Crystal record: ScCoNiO4 (Pmc21)

The starting structure is that of ScNiBO4 (Pmc21), with B replaced by Co.

Method
VASP relaxed the atoms and the lattice in PBE+U, with PBE PAW potentials (O, Sc_sv, Co, Ni_pv), a 520 eV cutoff, Gaussian smearing of 0.05 eV, U = 3.32 eV on Co d, U = 6.2 eV on Ni d and 7×2×2 k-points along the computed cell's own vectors. r2SCAN was run once at that geometry, with no U, from the same starting spins. The spins are collinear and spin–orbit coupling is left out, so no moment has an orbital part. An atom's moment is the part within a sphere round it, so the atoms' moments needn't add up to the cell's. In a test, such moments on V to Ni lay typically 0.2 to 0.4 μB from measured ordered moments. In a test, a search of spin orders like the one below ended with antiparallel spins for three in four known antiferromagnets, and with parallel ones for seven in eight ferromagnets.

Computing times, on virtual CPUs of a shared Intel Xeon server
Method | k-points | Work | Runs | Total CPU time
PBE+U (VASP) | 7×2×2 | 1 cell of 28 atoms, relaxed | 15 | 54 h
r2SCAN (VASP) | 7×2×2 | 1 cell of 28 atoms, fixed geometry | 1 | 2.8 h
A total includes any relaxation, mostly from another method's geometry, and further runs for band edges, spin states, other properties or references, whose cells and meshes can differ.

The atoms moved far, or the cell changed much in shape, as it relaxed. So its bonds may not be those of the starting structure. The PBE+U formation energy is against the pure elements, each relaxed by the same method but with no U on Co or Ni. It includes the fitted corrections of Wang et al. (2021) that the Materials Project uses: −0.687 eV for each O, −1.638 eV for each Co and −2.541 eV for each Ni. In a test on known compounds, such values lay typically 0.05 eV per atom from measured enthalpies, and over 0.18 in one case of ten. It doesn't show whether the crystal is stable against other compounds.

Structure
The crystal is orthorhombic, Pmc21 (No. 26), with a = 3.159 Å, b = 9.778 Å, c = 10.102 Å. These and the sites are of the conventional cell, and the computed one has 28 atoms.

Element | Site | Position | Spin moment in PBE+U (μB) | Spin moment in r2SCAN (μB)
O | 2a | 0, 0.5417, 0.1993 | 0.03 | 0.07
O | 2b | 1/2, 0.0376, 0.3046 | 0.08 | 0.16
O | 2a | 0, 0.1933, 0.7731 | −0.01 | 0.02
O | 2b | 1/2, 0.3041, 0.2208 | 0.04 | 0.11
O | 2a | 0, 0.1244, 0.0389 | 0.04 | 0.09
O | 2b | 1/2, 0.6372, 0.4658 | 0.04 | 0.08
O | 2a | 0, 0.3539, 0.4323 | 0.00 | 0.04
O | 2b | 1/2, 0.1691, 0.5564 | 0.09 | 0.19
Sc | 2b | 1/2, 0.1531, 0.9135 | 0.01 | 0.00
Sc | 2b | 1/2, 0.4945, 0.3271 | 0.03 | 0.03
Co | 2a | 0, 0.7168, 0.1145 | 1.96 | 1.84
Co | 2b | 1/2, 0.2135, 0.3735 | 1.98 | 1.90
Ni | 2a | 0, 0.3360, 0.0981 | 1.77 | 1.62
Ni | 2a | 0, 0.0087, 0.6819 | 1.78 | 1.65

Results
Property | Method and value
Net spin moment of the 28-atom cell | PBE+U gives 16.00 μB, r2SCAN gives 16.01 μB
Formation energy | PBE+U gives −2.098 eV/atom
Volume | PBE+U gives 11.14 Å³ per atom

In PBE+U the state given has parallel spins, and a gap at the computed k-points. Its spins started with sizes of 0.6 μB on Co and 1 μB on Ni. The crystal was first relaxed from a start with parallel spins, and two other patterns of signs were then tried at that geometry. The first state is the one given. The nearest other had antiparallel spins that don't cancel, with a net moment of 4.00 μB for this cell, and lay 27 meV per atom of Co or Ni above it. An order that wasn't tried may lie lower. The same was done from high starting moments on Co and Ni, which ended 5 meV per atom higher, with up to 3.0 μB on Co or Ni. The relaxation kept the symmetry of the atoms and their starting spins. Any distortions of under 0.02 Å were then averaged out.